Relaxed structures: PtPd

One point defect at a time was put into PtPd: Pd vacancy; Pt vacancy; Pd-on-Pt antisite. The perfect cell has 36 atoms. Its lattice was held, and the atoms relaxed.

PtPd (P-6m2), relaxed in r2SCAN:
{"group": "P-6m2", "cell": {"a": 2.732, "c": 4.691}, "sites": [["Pd", "1a", 0, 0, 0], ["Pt", "1f", "2/3", "1/3", 0.5]]}

A neutral Pd vacancy in PtPd (P-6m2), 36-atom cell, relaxed in r2SCAN:
{"group": "P-6m2", "cell": {"a": 8.196, "c": 9.382}, "sites": [["Pd", "1b", 0, 0, 0.5], ["Pd", "1c", "1/3", "2/3", 0], ["Pd", "1d", "1/3", "2/3", 0.5], ["Pd", "1e", "2/3", "1/3", 0], ["Pd", "1f", "2/3", "1/3", 0.5], ["Pd", "6l", 0.3246, 0.0002, 0], ["Pd", "6m", 0.0002, 0.3334, 0.5], ["Pt", "6n", 0.1102, 0.2203, 0.2461], ["Pt", "6n", 0.1106, 0.5553, 0.2486], ["Pt", "6n", 0.444, 0.222, 0.2489]]}

A neutral Pd vacancy in PtPd (P-6m2), 36-atom cell, relaxed in PBEsol:
{"group": "P-6m2", "cell": {"a": 8.16, "c": 9.263}, "sites": [["Pd", "1b", 0, 0, 0.5], ["Pd", "1c", "1/3", "2/3", 0], ["Pd", "1d", "1/3", "2/3", 0.5], ["Pd", "1e", "2/3", "1/3", 0], ["Pd", "1f", "2/3", "1/3", 0.5], ["Pd", "6l", 0.3253, 0.0001, 0], ["Pd", "6m", 0.0002, 0.3333, 0.5], ["Pt", "6n", 0.1101, 0.2202, 0.2461], ["Pt", "6n", 0.1106, 0.5553, 0.2486], ["Pt", "6n", 0.4438, 0.2219, 0.249]]}

A neutral Pt vacancy in PtPd (P-6m2), 36-atom cell, relaxed in r2SCAN:
{"group": "P-6m2", "cell": {"a": 8.196, "c": 9.382}, "sites": [["Pd", "6n", 0.2207, 0.1104, 0.2442], ["Pd", "6n", 0.2221, 0.4441, 0.2484], ["Pd", "6n", 0.5554, 0.1108, 0.2479], ["Pt", "1b", 0, 0, 0.5], ["Pt", "1c", "1/3", "2/3", 0], ["Pt", "1d", "1/3", "2/3", 0.5], ["Pt", "1e", "2/3", "1/3", 0], ["Pt", "1f", "2/3", "1/3", 0.5], ["Pt", "6l", 0.0004, 0.3243, 0], ["Pt", "6m", 0.3329, 0.0002, 0.5]]}

A neutral Pt vacancy in PtPd (P-6m2), 36-atom cell, relaxed in PBEsol:
{"group": "P-6m2", "cell": {"a": 8.16, "c": 9.263}, "sites": [["Pd", "6n", 0.2206, 0.1103, 0.2445], ["Pd", "6n", 0.2219, 0.4438, 0.2485], ["Pd", "6n", 0.5554, 0.1108, 0.248], ["Pt", "1b", 0, 0, 0.5], ["Pt", "1c", "1/3", "2/3", 0], ["Pt", "1d", "1/3", "2/3", 0.5], ["Pt", "1e", "2/3", "1/3", 0], ["Pt", "1f", "2/3", "1/3", 0.5], ["Pt", "6l", 0.0004, 0.3254, 0], ["Pt", "6m", 0.3329, 0.0002, 0.5]]}

A neutral Pd-on-Pt antisite in PtPd (P-6m2), 36-atom cell, relaxed in r2SCAN:
{"group": "P-6m2", "cell": {"a": 8.196, "c": 9.382}, "sites": [["Pd", "1a", 0, 0, 0], ["Pd", "6n", 0.222, 0.4441, 0.2496], ["Pd", "6n", 0.2227, 0.1113, 0.2499], ["Pd", "6n", 0.5555, 0.1111, 0.2499], ["Pt", "1b", 0, 0, 0.5], ["Pt", "1c", "1/3", "2/3", 0], ["Pt", "1d", "1/3", "2/3", 0.5], ["Pt", "1e", "2/3", "1/3", 0], ["Pt", "1f", "2/3", "1/3", 0.5], ["Pt", "6l", 0.0001, 0.3331, 0], ["Pt", "6m", 0.0002, 0.3334, 0.5]]}

A neutral Pd-on-Pt antisite in PtPd (P-6m2), 36-atom cell, relaxed in PBEsol:
{"group": "P-6m2", "cell": {"a": 8.16, "c": 9.263}, "sites": [["Pd", "1a", 0, 0, 0], ["Pd", "6n", 0.222, 0.4441, 0.2496], ["Pd", "6n", 0.2226, 0.1113, 0.2499], ["Pd", "6n", 0.5555, 0.1111, 0.2499], ["Pt", "1b", 0, 0, 0.5], ["Pt", "1c", "1/3", "2/3", 0], ["Pt", "1d", "1/3", "2/3", 0.5], ["Pt", "1e", "2/3", "1/3", 0], ["Pt", "1f", "2/3", "1/3", 0.5], ["Pt", "6l", 0.0001, 0.333, 0], ["Pt", "6m", 0.0002, 0.3334, 0.5]]}
